Relaxed structures: Sc4C3

Biaxial strain was applied to Sc4C3 in the (110) plane. Positive strain is tensile. The atoms and the rest of the lattice relaxed, so that the only stress is the imposed one.

Sc4C3 (I-43d), relaxed in r2SCAN-L (VASP):
{"group": "I-43d", "cell": {"a": 7.199}, "sites": [["C", "12a", 0, 0.25, 0.375], ["Sc", "16c", 0.0491, 0.0491, 0.0491]]}

Sc4C3 (I-43d), -0.8% biaxial strain in the (110) plane, relaxed in HSE06 (VASP):
{"group": "Fdd2", "cell": {"a": 10.108, "b": 10.245, "c": 7.147}, "sites": [["C", "8a", 0, 0, 0.8769], ["C", "16b", 0.0624, 0.3104, 0.7498], ["Sc", "16b", 0.0746, 0.3744, 0.0492], ["Sc", "16b", 0.1248, 0.0768, 0.2001]]}

Sc4C3 (I-43d), -0.8% biaxial strain in the (110) plane, relaxed in PBEsol (ABINIT):
{"group": "Fdd2", "cell": {"a": 10.009, "b": 10.146, "c": 7.077}, "sites": [["C", "8a", 0, 0, 0.8769], ["C", "16b", 0.0625, 0.3105, 0.7499], ["Sc", "16b", 0.072, 0.3745, 0.0519], ["Sc", "16b", 0.1248, 0.074, 0.1973]]}

Sc4C3 (I-43d), -0.8% biaxial strain in the (110) plane, relaxed in r2SCAN (VASP):
{"group": "Fdd2", "cell": {"a": 10.124, "b": 10.265, "c": 7.159}, "sites": [["C", "8a", 0, 0, 0.8773], ["C", "16b", 0.0625, 0.3103, 0.7498], ["Sc", "16b", 0.074, 0.3743, 0.0497], ["Sc", "16b", 0.1248, 0.0762, 0.1993]]}

Sc4C3 (I-43d), -0.8% biaxial strain in the (110) plane, relaxed in r2SCAN-L (VASP):
{"group": "Fdd2", "cell": {"a": 10.099, "b": 10.24, "c": 7.141}, "sites": [["C", "8a", 0, 0, 0.8773], ["C", "16b", 0.0624, 0.3102, 0.7498], ["Sc", "16b", 0.0743, 0.3743, 0.0494], ["Sc", "16b", 0.1248, 0.0764, 0.1996]]}

Sc4C3 (I-43d), -1.6% biaxial strain in the (110) plane, relaxed in HSE06 (VASP):
{"group": "Fdd2", "cell": {"a": 10.026, "b": 10.304, "c": 7.09}, "sites": [["C", "8a", 0, 0, 0.3714], ["C", "16b", 0.0623, 0.1918, 0.0004], ["Sc", "16b", 0.073, 0.1262, 0.7004], ["Sc", "16b", 0.1247, 0.4226, 0.5511]]}

Sc4C3 (I-43d), -1.6% biaxial strain in the (110) plane, relaxed in PBEsol (ABINIT):
{"group": "Fdd2", "cell": {"a": 9.928, "b": 10.206, "c": 7.02}, "sites": [["C", "8a", 0, 0, 0.8786], ["C", "16b", 0.0625, 0.3085, 0.7498], ["Sc", "16b", 0.0704, 0.374, 0.0523], ["Sc", "16b", 0.1245, 0.0746, 0.1961]]}

Sc4C3 (I-43d), -1.6% biaxial strain in the (110) plane, relaxed in r2SCAN (VASP):
{"group": "Fdd2", "cell": {"a": 10.042, "b": 10.328, "c": 7.101}, "sites": [["C", "8a", 0, 0, 0.8793], ["C", "16b", 0.0625, 0.308, 0.7496], ["Sc", "16b", 0.0723, 0.3737, 0.0501], ["Sc", "16b", 0.1245, 0.0768, 0.1981]]}

Sc4C3 (I-43d), -1.6% biaxial strain in the (110) plane, relaxed in r2SCAN-L (VASP):
{"group": "Fdd2", "cell": {"a": 10.017, "b": 10.304, "c": 7.083}, "sites": [["C", "8a", 0, 0, 0.8707], ["C", "16b", 0.0624, 0.1922, 0.5004], ["Sc", "16b", 0.0725, 0.1264, 0.2001], ["Sc", "16b", 0.1245, 0.4229, 0.0517]]}

Sc4C3 (I-43d), -2.4% biaxial strain in the (110) plane, relaxed in HSE06 (VASP):
{"group": "Fdd2", "cell": {"a": 9.945, "b": 10.368, "c": 7.032}, "sites": [["C", "8a", 0, 0, 0.8697], ["C", "16b", 0.0622, 0.194, 0.5005], ["Sc", "16b", 0.0713, 0.1268, 0.2], ["Sc", "16b", 0.1245, 0.422, 0.0521]]}

Sc4C3 (I-43d), -2.4% biaxial strain in the (110) plane, relaxed in PBEsol (ABINIT):
{"group": "Fdd2", "cell": {"a": 9.847, "b": 10.271, "c": 6.963}, "sites": [["C", "8a", 0, 0, 0.8801], ["C", "16b", 0.0625, 0.3064, 0.7497], ["Sc", "16b", 0.0688, 0.3735, 0.0527], ["Sc", "16b", 0.1243, 0.0752, 0.1951]]}

Sc4C3 (I-43d), -2.4% biaxial strain in the (110) plane, relaxed in r2SCAN (VASP):
{"group": "Fdd2", "cell": {"a": 9.961, "b": 10.396, "c": 7.043}, "sites": [["C", "8a", 0, 0, 0.8812], ["C", "16b", 0.0624, 0.3057, 0.7495], ["Sc", "16b", 0.0706, 0.373, 0.0504], ["Sc", "16b", 0.1243, 0.0776, 0.197]]}

Sc4C3 (I-43d), -2.4% biaxial strain in the (110) plane, relaxed in r2SCAN-L (VASP):
{"group": "Fdd2", "cell": {"a": 9.936, "b": 10.374, "c": 7.026}, "sites": [["C", "8a", 0, 0, 0.8686], ["C", "16b", 0.0623, 0.1946, 0.5006], ["Sc", "16b", 0.0708, 0.1271, 0.1998], ["Sc", "16b", 0.1242, 0.4221, 0.0529]]}

Sc4C3 (I-43d), -2.4% biaxial strain in the (110) plane, other dimensions held, relaxed in HSE06 (VASP):
{"group": "Fdd2", "cell": {"a": 9.945, "b": 10.189, "c": 7.032}, "sites": [["C", "8a", 0, 0, 0.872], ["C", "16b", 0.0626, 0.1909, 0.5003], ["Sc", "16b", 0.0716, 0.1259, 0.1986], ["Sc", "16b", 0.1246, 0.4247, 0.0526]]}

Sc4C3 (I-43d), -2.4% biaxial strain in the (110) plane, other dimensions held, relaxed in PBEsol (ABINIT):
{"group": "Fdd2", "cell": {"a": 9.847, "b": 10.089, "c": 6.963}, "sites": [["C", "8a", 0, 0, 0.8779], ["C", "16b", 0.0628, 0.3095, 0.7499], ["Sc", "16b", 0.069, 0.3743, 0.0541], ["Sc", "16b", 0.1245, 0.0725, 0.1946]]}

Sc4C3 (I-43d), -2.4% biaxial strain in the (110) plane, other dimensions held, relaxed in r2SCAN (VASP):
{"group": "Fdd2", "cell": {"a": 9.961, "b": 10.206, "c": 7.043}, "sites": [["C", "8a", 0, 0, 0.8783], ["C", "16b", 0.0627, 0.309, 0.7497], ["Sc", "16b", 0.0709, 0.3741, 0.052], ["Sc", "16b", 0.1245, 0.0747, 0.1966]]}

Sc4C3 (I-43d), -2.4% biaxial strain in the (110) plane, other dimensions held, relaxed in r2SCAN-L (VASP):
{"group": "Fdd2", "cell": {"a": 9.936, "b": 10.18, "c": 7.026}, "sites": [["C", "8a", 0, 0, 0.8716], ["C", "16b", 0.0626, 0.1911, 0.5003], ["Sc", "16b", 0.071, 0.1259, 0.1981], ["Sc", "16b", 0.1245, 0.4251, 0.0533]]}
